Relaxed structures: AgCuHgSnTe4

Hydrostatic pressure was applied to AgCuHgSnTe4. The atoms and the lattice relaxed at each pressure.

AgCuHgSnTe4 (I-4), relaxed in WC (GPAW):
{"group": "I-4", "cell": {"a": 6.338, "c": 12.37}, "sites": [["Ag", "2a", 0, 0, 0], ["Cu", "2b", 0, 0, 0.5], ["Hg", "2d", 0, 0.5, 0.75], ["Sn", "2c", 0, 0.5, 0.25], ["Te", "8g", 0.2351, 0.2398, 0.3881]]}

AgCuHgSnTe4 (I-4), relaxed in optPBE-vdW (VASP):
{"group": "I-4", "cell": {"a": 6.517, "c": 12.647}, "sites": [["Ag", "2a", 0, 0, 0], ["Cu", "2b", 0, 0, 0.5], ["Hg", "2d", 0, 0.5, 0.75], ["Sn", "2c", 0, 0.5, 0.25], ["Te", "8g", 0.2327, 0.241, 0.3874]]}

AgCuHgSnTe4 (I-4), relaxed in r2SCAN+rVV10+SOC (our DFT code):
{"group": "I-4", "cell": {"a": 6.357, "c": 12.427}, "sites": [["Ag", "2a", 0, 0, 0], ["Cu", "2b", 0, 0, 0.5], ["Hg", "2d", 0, 0.5, 0.75], ["Sn", "2c", 0, 0.5, 0.25], ["Te", "8g", 0.2342, 0.2387, 0.3864]]}

AgCuHgSnTe4 (I-4), relaxed in HSE06 (VASP):
{"group": "I-4", "cell": {"a": 6.383, "c": 12.582}, "sites": [["Ag", "2a", 0, 0, 0], ["Cu", "2b", 0, 0, 0.5], ["Hg", "2d", 0, 0.5, 0.75], ["Sn", "2c", 0, 0.5, 0.25], ["Te", "8g", 0.2323, 0.2429, 0.3839]]}

AgCuHgSnTe4 (I-4), at 2 GPa, relaxed in r2SCAN (our DFT code):
{"group": "I-4", "cell": {"a": 6.322, "c": 12.324}, "sites": [["Ag", "2a", 0, 0, 0], ["Cu", "2b", 0, 0, 0.5], ["Hg", "2d", 0, 0.5, 0.75], ["Sn", "2c", 0, 0.5, 0.25], ["Te", "8g", 0.2331, 0.2397, 0.3867]]}

AgCuHgSnTe4 (I-4), at 2 GPa, relaxed in PBEsol (our DFT code):
{"group": "I-4", "cell": {"a": 6.266, "c": 12.202}, "sites": [["Ag", "2a", 0, 0, 0], ["Cu", "2b", 0, 0, 0.5], ["Hg", "2d", 0, 0.5, 0.75], ["Sn", "2c", 0, 0.5, 0.25], ["Te", "8g", 0.2358, 0.2386, 0.3883]]}

AgCuHgSnTe4 (I-4), at 2 GPa, relaxed in optPBE-vdW (VASP):
{"group": "I-4", "cell": {"a": 6.422, "c": 12.429}, "sites": [["Ag", "2a", 0, 0, 0], ["Cu", "2b", 0, 0, 0.5], ["Hg", "2d", 0, 0.5, 0.75], ["Sn", "2c", 0, 0.5, 0.25], ["Te", "8g", 0.2337, 0.2403, 0.3877]]}

AgCuHgSnTe4 (I-4), at 2 GPa, relaxed in r2SCAN+rVV10+SOC (our DFT code):
{"group": "I-4", "cell": {"a": 6.28, "c": 12.259}, "sites": [["Ag", "2a", 0, 0, 0], ["Cu", "2b", 0, 0, 0.5], ["Hg", "2d", 0, 0.5, 0.75], ["Sn", "2c", 0, 0.5, 0.25], ["Te", "8g", 0.2348, 0.2383, 0.3868]]}

AgCuHgSnTe4 (I-4), at 2 GPa, relaxed in HSE06 (VASP):
{"group": "I-4", "cell": {"a": 6.303, "c": 12.4}, "sites": [["Ag", "2a", 0, 0, 0], ["Cu", "2b", 0, 0, 0.5], ["Hg", "2d", 0, 0.5, 0.75], ["Sn", "2c", 0, 0.5, 0.25], ["Te", "8g", 0.2331, 0.2421, 0.3847]]}

AgCuHgSnTe4 (I-4), at 4 GPa, relaxed in r2SCAN (our DFT code):
{"group": "I-4", "cell": {"a": 6.256, "c": 12.169}, "sites": [["Ag", "2a", 0, 0, 0], ["Cu", "2b", 0, 0, 0.5], ["Hg", "2d", 0, 0.5, 0.75], ["Sn", "2c", 0, 0.5, 0.25], ["Te", "8g", 0.2337, 0.2393, 0.387]]}

AgCuHgSnTe4 (I-4), at 4 GPa, relaxed in PBEsol (our DFT code):
{"group": "I-4", "cell": {"a": 6.206, "c": 12.052}, "sites": [["Ag", "2a", 0, 0, 0], ["Cu", "2b", 0, 0, 0.5], ["Hg", "2d", 0, 0.5, 0.75], ["Sn", "2c", 0, 0.5, 0.25], ["Te", "8g", 0.2362, 0.2382, 0.3884]]}

AgCuHgSnTe4 (I-4), at 4 GPa, relaxed in optPBE-vdW (VASP):
{"group": "I-4", "cell": {"a": 6.35, "c": 12.242}, "sites": [["Ag", "2a", 0, 0, 0], ["Cu", "2b", 0, 0, 0.5], ["Hg", "2d", 0, 0.5, 0.75], ["Sn", "2c", 0, 0.5, 0.25], ["Te", "8g", 0.2343, 0.2399, 0.388]]}

AgCuHgSnTe4 (I-4), at 4 GPa, relaxed in r2SCAN+rVV10+SOC (our DFT code):
{"group": "I-4", "cell": {"a": 6.217, "c": 12.117}, "sites": [["Ag", "2a", 0, 0, 0], ["Cu", "2b", 0, 0, 0.5], ["Hg", "2d", 0, 0.5, 0.75], ["Sn", "2c", 0, 0.5, 0.25], ["Te", "8g", 0.2352, 0.2381, 0.387]]}

AgCuHgSnTe4 (I-4), at 4 GPa, relaxed in HSE06 (VASP):
{"group": "I-4", "cell": {"a": 6.233, "c": 12.247}, "sites": [["Ag", "2a", 0, 0, 0], ["Cu", "2b", 0, 0, 0.5], ["Hg", "2d", 0, 0.5, 0.75], ["Sn", "2c", 0, 0.5, 0.25], ["Te", "8g", 0.2338, 0.2412, 0.3853]]}

AgCuHgSnTe4 (I-4), at 6 GPa, relaxed in r2SCAN (our DFT code):
{"group": "I-4", "cell": {"a": 6.199, "c": 12.037}, "sites": [["Ag", "2a", 0, 0, 0], ["Cu", "2b", 0, 0, 0.5], ["Hg", "2d", 0, 0.5, 0.75], ["Sn", "2c", 0, 0.5, 0.25], ["Te", "8g", 0.2342, 0.239, 0.3872]]}

AgCuHgSnTe4 (I-4), at 6 GPa, relaxed in PBEsol (our DFT code):
{"group": "I-4", "cell": {"a": 6.155, "c": 11.917}, "sites": [["Ag", "2a", 0, 0, 0], ["Cu", "2b", 0, 0, 0.5], ["Hg", "2d", 0, 0.5, 0.75], ["Sn", "2c", 0, 0.5, 0.25], ["Te", "8g", 0.2365, 0.238, 0.3886]]}

AgCuHgSnTe4 (I-4), at 6 GPa, relaxed in optPBE-vdW (VASP):
{"group": "I-4", "cell": {"a": 6.292, "c": 12.07}, "sites": [["Ag", "2a", 0, 0, 0], ["Cu", "2b", 0, 0, 0.5], ["Hg", "2d", 0, 0.5, 0.75], ["Sn", "2c", 0, 0.5, 0.25], ["Te", "8g", 0.2348, 0.2396, 0.3883]]}

AgCuHgSnTe4 (I-4), at 6 GPa, relaxed in r2SCAN+rVV10+SOC (our DFT code):
{"group": "I-4", "cell": {"a": 6.164, "c": 11.986}, "sites": [["Ag", "2a", 0, 0, 0], ["Cu", "2b", 0, 0, 0.5], ["Hg", "2d", 0, 0.5, 0.75], ["Sn", "2c", 0, 0.5, 0.25], ["Te", "8g", 0.2356, 0.2378, 0.3872]]}

AgCuHgSnTe4 (I-4), at 6 GPa, relaxed in HSE06 (VASP):
{"group": "I-4", "cell": {"a": 6.178, "c": 12.106}, "sites": [["Ag", "2a", 0, 0, 0], ["Cu", "2b", 0, 0, 0.5], ["Hg", "2d", 0, 0.5, 0.75], ["Sn", "2c", 0, 0.5, 0.25], ["Te", "8g", 0.2343, 0.2407, 0.3858]]}

AgCuHgSnTe4 (I-4), at 8 GPa, relaxed in r2SCAN (our DFT code):
{"group": "I-4", "cell": {"a": 6.151, "c": 11.914}, "sites": [["Ag", "2a", 0, 0, 0], ["Cu", "2b", 0, 0, 0.5], ["Hg", "2d", 0, 0.5, 0.75], ["Sn", "2c", 0, 0.5, 0.25], ["Te", "8g", 0.2345, 0.2388, 0.3874]]}

AgCuHgSnTe4 (I-4), at 8 GPa, relaxed in PBEsol (our DFT code):
{"group": "I-4", "cell": {"a": 6.113, "c": 11.784}, "sites": [["Ag", "2a", 0, 0, 0], ["Cu", "2b", 0, 0, 0.5], ["Hg", "2d", 0, 0.5, 0.75], ["Sn", "2c", 0, 0.5, 0.25], ["Te", "8g", 0.2368, 0.2378, 0.3887]]}

AgCuHgSnTe4 (I-4), at 8 GPa, relaxed in WC (GPAW):
{"group": "I-4", "cell": {"a": 6.112, "c": 11.784}, "sites": [["Ag", "2a", 0, 0, 0], ["Cu", "2b", 0, 0, 0.5], ["Hg", "2d", 0, 0.5, 0.75], ["Sn", "2c", 0, 0.5, 0.25], ["Te", "8g", 0.2365, 0.2386, 0.3888]]}

AgCuHgSnTe4 (I-4), at 8 GPa, relaxed in optPBE-vdW (VASP):
{"group": "I-4", "cell": {"a": 6.248, "c": 11.9}, "sites": [["Ag", "2a", 0, 0, 0], ["Cu", "2b", 0, 0, 0.5], ["Hg", "2d", 0, 0.5, 0.75], ["Sn", "2c", 0, 0.5, 0.25], ["Te", "8g", 0.2351, 0.2393, 0.3885]]}

AgCuHgSnTe4 (I-4), at 8 GPa, relaxed in r2SCAN+rVV10+SOC (our DFT code):
{"group": "I-4", "cell": {"a": 6.12, "c": 11.862}, "sites": [["Ag", "2a", 0, 0, 0], ["Cu", "2b", 0, 0, 0.5], ["Hg", "2d", 0, 0.5, 0.75], ["Sn", "2c", 0, 0.5, 0.25], ["Te", "8g", 0.2358, 0.2376, 0.3874]]}

AgCuHgSnTe4 (I-4), at 8 GPa, relaxed in HSE06 (VASP):
{"group": "I-4", "cell": {"a": 6.137, "c": 11.996}, "sites": [["Ag", "2a", 0, 0, 0], ["Cu", "2b", 0, 0, 0.5], ["Hg", "2d", 0, 0.5, 0.75], ["Sn", "2c", 0, 0.5, 0.25], ["Te", "8g", 0.2347, 0.2404, 0.3861]]}

AgCuHgSnTe4 (I-4), at 8 GPa, relaxed in LDA (CP2K):
{"group": "I-4", "cell": {"a": 6.077, "c": 11.821}, "sites": [["Ag", "2a", 0, 0, 0], ["Cu", "2b", 0, 0, 0.5], ["Hg", "2d", 0, 0.5, 0.75], ["Sn", "2c", 0, 0.5, 0.25], ["Te", "8g", 0.2351, 0.2393, 0.3876]]}
